Monoclinic Ru2Co3Ni from first principles

The starting structure is that of Co (P6_3/mmc), with 1/6 of the Co replaced by Ni and 1/3 of the Co replaced by Ru in one ordered arrangement.

Method
r2SCAN: meta-GGA DFT (VASP), gave the structure
PBEsol: plane-wave DFT (VASP), relaxed for itself
PET-OMat-S: machine-learned potential, relaxed for itself

Computing times, on virtual CPUs of a shared Intel Xeon server
Method | k-points | One run
r2SCAN (VASP) | 6×13×4 | not given
r2SCAN (GPAW) | 6×13×4 | 57 min on 8 CPUs
PBEsol (VASP) | 6×13×4 | not given
PET-OMat-S | n/a | under 1 s on 1 CPU
One run is the wall time to compute the 12-atom cell from scratch, at fixed geometry with those k-points, plus any analysis of its bands, orbitals and charges, which differs between methods.

r2SCAN tends to overstate a metal's moments. The spins were started parallel, and another order may lie lower. The k-mesh alone can make changes of about 3% in the density of states, so its trend here is hardly resolved.

Structure
The crystal is monoclinic (Pm). Its primitive cell in POSCAR format:
Ru2Co3Ni
1.0
6.0558 0 0.0261
0 2.5975 0
-2.4195 0 8.9958
Co Ni Ru
6 2 4
Direct
0.9694 0.5 0.8575
0.2939 0 0.0286
0.707 0 0.9767
0.0186 0.5 0.1259
0.3028 0.5 0.5353
0.0355 0 0.6464
0.6297 0.5 0.1832
0.6445 0 0.6984
0.3704 0.5 0.8135
0.9697 0 0.354
0.3607 0 0.3074
0.6979 0.5 0.4732

Stability
At 0 K, PET-OMat-S finds no imaginary vibration in a supercell of 48 atoms. In r2SCAN it is unstable against its elements.

Properties
Formation energy (eV/atom): r2SCAN gives 0.131, PBEsol gives 0.114, PET-OMat-S gives 0.115
Spin moment per atom (μB): r2SCAN gives 1.09, PBEsol gives 0.72
Volume per atom (Å³): r2SCAN gives 11.81, PBEsol gives 11.40, PET-OMat-S gives 11.87
Bulk modulus (GPa): PET-OMat-S gives 191

It has no band gap in r2SCAN, and the states at the Fermi level are mainly Co d and Ru d.